HgSeWO6 (P-421m)

HgSeWO6 was modelled from HgTeWO6 (P-421m; itself made from CdTeMoO6 by substitution) by replacing Te by Se.

Method
We optimised the atoms and lattice with plane-wave rev-vdW-DF2 in VASP, keeping the symmetry. We then ran the hybrid PBE0@PBE (GPAW) and r2SCAN+rVV10 (VASP) on the result.

Computing times, on virtual CPUs of a shared server
Method | k-points | One run
rev-vdW-DF2 (VASP) | 4×4×2 | not given
r2SCAN+rVV10 (VASP) | 4×4×2 | not given
PBE0@PBE (GPAW) | 2×2×1 | 77 s on 4 CPUs
One run is the wall time to compute the 18-atom cell from scratch, at fixed geometry with those k-points, plus any analysis of its bands, orbitals and charges, which differs between methods.

A machine-learned potential finds that this structure, once disturbed, distorts and gains at least 61 meV per atom. The PBE0@PBE k-mesh misses a band edge, which was reached by a step of 0.14 eV along the rev-vdW-DF2 bands. Spin-orbit coupling is left out of the properties listed below, though the crystal holds Hg and W.

Structure
Tetragonal, P-421m (No. 113), with a = 5.226 Å, c = 9.117 Å
O 4e (0.190, 0.310, 0.056), 4e (0.314, 0.186, 0.362), 4e (0.219, 0.719, 0.278)
Se 2c (1/2, 0, 0.243)
W 2c (0, 1/2, 0.170)
Hg 2b (0, 0, 1/2)

Hg has 8 O at 2.29 to 2.75 Å; W has 4 O at 1.75 to 1.90 Å; Se has 4 O at 1.75 to 2.10 Å.

Properties
Property | Method and value
Band gap (eV) | rev-vdW-DF2 gives 2.17, PBE0@PBE gives 4.50, r2SCAN+rVV10 gives 2.55
Formation energy (eV/atom) | rev-vdW-DF2 gives −1.307
Volume per atom (Å³) | rev-vdW-DF2 gives 13.83
Harmonic-mean electron mass (m_e) | rev-vdW-DF2 gives 1.121
Harmonic-mean hole mass (m_e) | rev-vdW-DF2 gives 1.69

In rev-vdW-DF2 the gap is indirect; the valence edge is mainly O p; the conduction edge is mainly Hg s and O p.